Relaxed structures: LaBi2

The crystal structure of LaBi2 was changed from Cmcm to Cmce, Cmmm, P21/c or P4/nmm. The composition was held, and the atoms and the lattice relaxed within each structure's symmetry.

LaBi2 (Cmcm), unstable to distortion according to a learned potential, relaxed in PBEsol (VASP):
{"group": "Cmcm", "cell": {"a": 4.654, "b": 17.14, "c": 4.631}, "sites": [["Bi", "4c", 0, 0.2502, 0.25], ["Bi", "4c", 0, 0.4302, 0.75], ["La", "4c", 0, 0.1016, 0.75]]}
